Crystal record: Mg2NiAs2O8 (P21/c)

The starting structure is that of Mg2MnP2O8 (P21/c), with Mn replaced by Ni, and P replaced by As.

Method
VASP relaxed the atoms and the lattice in PBE+U, with PBE PAW potentials (O, Mg, Ni_pv, As), a 520 eV cutoff, Gaussian smearing of 0.05 eV, U = 6.2 eV on Ni d and 5×3×3 k-points along the computed cell's own vectors. r2SCAN was run once at that geometry, with no U, from the same starting spins. The spins are collinear and spin–orbit coupling is left out, so no moment has an orbital part. An atom's moment is the part within a sphere round it, so the atoms' moments needn't add up to the cell's. In a test, such moments on V to Ni lay typically 0.2 to 0.4 μB from measured ordered moments. In a test, a search of spin orders like the one below ended with antiparallel spins for three in four known antiferromagnets, and with parallel ones for seven in eight ferromagnets.

Computing times, on virtual CPUs of a shared Intel Xeon server
Method | k-points | Work | Runs | Total CPU time
PBE+U (VASP) | 5×3×3 | 1 cell of 26 atoms, relaxed | 5 | 2.7 h
r2SCAN (VASP) | 5×3×3 | 1 cell of 26 atoms, fixed geometry | 1 | 86 min
A total includes any relaxation, mostly from another method's geometry, and further runs for band edges, spin states, other properties or references, whose cells and meshes can differ.

The PBE+U formation energy is against the pure elements, each relaxed by the same method but with no U on Ni. It includes the fitted corrections of Wang et al. (2021) that the Materials Project uses: −0.687 eV for each O and −2.541 eV for each Ni. In a test on known compounds, such values lay typically 0.05 eV per atom from measured enthalpies, and over 0.18 in one case of ten. It doesn't show whether the crystal is stable against other compounds.

Structure
The crystal is monoclinic (P21/c). Its 26-atom cell in JSON:
{"lattice_angstrom": [[5.368, 0.0, 0.0989], [0.0, 8.4079, 0.0], [-4.7241, 0.0, 7.7767]], "species": ["O", "O", "O", "O", "O", "O", "O", "O", "O", "O", "O", "O", "O", "O", "O", "O", "Mg", "Mg", "Mg", "Mg", "Ni", "Ni", "As", "As", "As", "As"], "fractional": [[0.7328, 0.6495, 0.0394], [0.7328, 0.8505, 0.5394], [0.2672, 0.3505, 0.9606], [0.2672, 0.1495, 0.4606], [0.2861, 0.6973, 0.1148], [0.2861, 0.8027, 0.6148], [0.7139, 0.3027, 0.8852], [0.7139, 0.1973, 0.3852], [0.829, 0.8759, 0.259], [0.829, 0.6241, 0.759], [0.171, 0.1241, 0.741], [0.171, 0.3759, 0.241], [0.7984, 0.5626, 0.361], [0.7984, 0.9374, 0.861], [0.2016, 0.4374, 0.639], [0.2016, 0.0626, 0.139], [0.0009, 0.644, 0.6023], [0.0009, 0.856, 0.1023], [0.9991, 0.356, 0.3977], [0.9991, 0.144, 0.8977], [0.0, 0.5, 0.0], [0.0, 0.0, 0.5], [0.6505, 0.6945, 0.1952], [0.6505, 0.8055, 0.6952], [0.3495, 0.3055, 0.8048], [0.3495, 0.1945, 0.3048]]}

Spin moments in μB, in the same order of atoms:
PBE+U: 0.01 −0.01 0.01 −0.01 0.02 −0.02 0.02 −0.02 −0.01 0.01 −0.01 0.01 0.00 0.00 0.00 0.00 0.00 0.00 0.00 0.00 1.82 −1.82 0.00 0.00 0.00 0.00
r2SCAN: 0.02 −0.02 0.02 −0.02 0.03 −0.03 0.03 −0.03 −0.02 0.02 −0.02 0.02 0.00 0.00 0.00 0.00 0.00 0.00 0.00 0.00 1.72 −1.72 0.00 0.00 0.00 0.00

Results
Property | Method and value
Net spin moment of the 26-atom cell | PBE+U gives 0.00 μB, r2SCAN gives 0.00 μB
Formation energy | PBE+U gives −2.154 eV/atom
Volume | PBE+U gives 13.65 Å³ per atom

In PBE+U the state given has antiparallel spins that cancel, and a gap at the computed k-points. Its spins started with sizes of 3 μB on Ni. The crystal was first relaxed from a start with parallel spins, and one other pattern of signs was then tried at that geometry. That lay 3 meV per atom of Ni below the first state, so it was relaxed in its turn and is the one given. The first had parallel spins, with a net moment of 4.00 μB for this cell. So small a difference leaves the true order open. The relaxation kept the symmetry of the atoms and their starting spins. Any distortions of under 0.02 Å were then averaged out.